Relaxed structures: GeCO4

In GeCO4, every O atom was replaced by Se or Te. Each began in the structure of GeCO4, and the atoms and the lattice relaxed within its symmetry.

GeCO4 (Cc), relaxed in PBE (GPAW):
{"group": "Cc", "cell": {"a": 10.219, "b": 7.659, "c": 4.192, "beta": 112.52}, "sites": [["C", "4a", 0.1411, 0.4062, 0.3644], ["Ge", "4a", 0.3549, 0.141, 0.5978], ["O", "4a", 0.0355, 0.2866, 0.1923], ["O", "4a", 0.1244, 0.4334, 0.6932], ["O", "4a", 0.2729, 0.343, 0.416], ["O", "4a", 0.3212, 0.0885, 0.9809]]}
